Relaxed structures: MgZn3O4

In MgZn3O4, every Zn atom was replaced by Ca, Cd or Hg. Each began in the structure of MgZn3O4, and the atoms and the lattice relaxed within its symmetry.

MgZn3O4 (Cmmm), relaxed in LDA (SIESTA):
{"group": "Cmmm", "cell": {"a": 5.944, "b": 8.412, "c": 2.981}, "sites": [["Mg", "2b", 0, 0.5, 0], ["O", "4h", 0.2466, 0.5, 0.5], ["O", "4i", 0, 0.2512, 0], ["Zn", "2a", 0, 0, 0], ["Zn", "4f", 0.25, 0.25, 0.5]]}

MgCa3O4 (Cmmm), relaxed in LDA (SIESTA):
{"group": "Cmmm", "cell": {"a": 6.509, "b": 9.21, "c": 3.256}, "sites": [["Ca", "2a", 0, 0, 0], ["Ca", "4f", 0.25, 0.25, 0.5], ["Mg", "2b", 0, 0.5, 0], ["O", "4h", 0.2368, 0.5, 0.5], ["O", "4i", 0, 0.2564, 0]]}

MgCd3O4 (Cmmm), relaxed in LDA (SIESTA):
{"group": "Cmmm", "cell": {"a": 6.455, "b": 9.12, "c": 3.216}, "sites": [["Cd", "2a", 0, 0, 0], ["Cd", "4f", 0.25, 0.25, 0.5], ["Mg", "2b", 0, 0.5, 0], ["O", "4h", 0.2317, 0.5, 0.5], ["O", "4i", 0, 0.262, 0]]}

MgHg3O4 (Cmmm), unstable to distortion according to a learned potential, relaxed in r2SCAN (VASP):
{"group": "Cmmm", "cell": {"a": 6.463, "b": 10.176, "c": 3.275}, "sites": [["Hg", "2a", 0, 0, 0], ["Hg", "4f", 0.25, 0.25, 0.5], ["Mg", "2b", 0, 0.5, 0], ["O", "4h", 0.2358, 0.5, 0.5], ["O", "4i", 0, 0.2952, 0]]}

MgHg3O4 (Cmmm), unstable to distortion according to a learned potential, relaxed in PBEsol (VASP):
{"group": "Cmmm", "cell": {"a": 6.437, "b": 10.11, "c": 3.273}, "sites": [["Hg", "2a", 0, 0, 0], ["Hg", "4f", 0.25, 0.25, 0.5], ["Mg", "2b", 0, 0.5, 0], ["O", "4h", 0.2367, 0.5, 0.5], ["O", "4i", 0, 0.2935, 0]]}

MgHg3O4 (Cmmm), unstable to distortion according to a learned potential, relaxed in LDA (SIESTA):
{"group": "Cmmm", "cell": {"a": 6.449, "b": 9.592, "c": 3.259}, "sites": [["Hg", "2a", 0, 0, 0], ["Hg", "4f", 0.25, 0.25, 0.5], ["Mg", "2b", 0, 0.5, 0], ["O", "4h", 0.235, 0.5, 0.5], ["O", "4i", 0, 0.283, 0]]}
